Computed properties of Zn2Cd2STe3 (C2)

This crystal was derived from Zn4STe3 (I-42m; itself made from ZnTe by substitution) by replacing 50% of the Zn by Cd in an ordered pattern.

Method
Our DFT code relaxed the cell in r2SCAN, with our DFT code's soft PAW datasets, plane waves to 500 eV, Gaussian smearing of 0.02 eV. A copy was also relaxed with the hybrid HSE06 (our DFT code) and PBEsol (our DFT code).

Computing times, on virtual CPUs of a shared AMD EPYC server
Method | k-points | One run
r2SCAN (our DFT code) | 6×6×6 | 3.7 min on 1 CPU
PBEsol (our DFT code) | 6×6×6 | 2.4 min on 1 CPU
rMS-RPBEl (VASP) | 6×6×6 | not given
r2SCAN+D4+SOC (our DFT code) | 6×6×6 | 2.1 min on 6 CPUs
HSE06 (our DFT code) | 3×3×3 | 2.3 min on 1 CPU
HSEsol+SOC (our DFT code) | 3×3×3 | 3.7 min on 8 CPUs
One run is the wall time to compute the 8-atom cell from scratch, at fixed geometry with those k-points, plus any analysis of its bands, orbitals and charges, which differs between methods. Semilocal runs correct the energies, forces and stresses of HSE06 (our DFT code) and HSEsol+SOC (our DFT code) for a coarse k-mesh, and a single run's time leaves them out.

Spin-orbit coupling is left out of the properties listed below, though the crystal holds Te. The formation energy's elemental references include the S8 molecule. The HSE06 k-mesh is coarse, which can put its gap about 0.05 eV off.

Structure
The crystal is monoclinic (C2). Its primitive cell in JSON:
{"lattice_angstrom": [[-3.0948, 3.0479, 6.0631], [3.0948, -3.1317, 6.1052], [3.0948, 3.1317, -6.1052]], "species": ["S", "Zn", "Zn", "Cd", "Cd", "Te", "Te", "Te"], "fractional": [[0.5, 0.5255, 0.0255], [0.1558, 0.6156, 0.0037], [0.8442, 0.8479, 0.4598], [0.3851, 0.3894, 0.5374], [0.6149, 0.1523, 0.0043], [0.0, 0.9729, 0.9729], [0.2244, 0.7484, 0.4725], [0.7756, 0.2481, 0.5239]]}

Properties
Property | Method and value
Band gap (eV) | r2SCAN gives 1.34, HSE06 gives 1.74, PBEsol gives 0.82
Formation energy (eV/atom) | r2SCAN gives −0.625, HSE06 gives −0.649, PBEsol gives −0.454
Volume per atom (Å³) | r2SCAN gives 29.09, HSE06 gives 29.37, PBEsol gives 28.31
Mean static permittivity | r2SCAN gives 10.7

In r2SCAN the gap is direct; the valence edge is mainly Te p; the conduction edge is mainly Cd s, Zn s and Te s.

Stability
At 0 K, r2SCAN finds no imaginary vibration at the zone centre. Its r2SCAN energy of mixing from Zn4STe3 and Cd4STe3 in the I-42m structure is +4 meV/atom.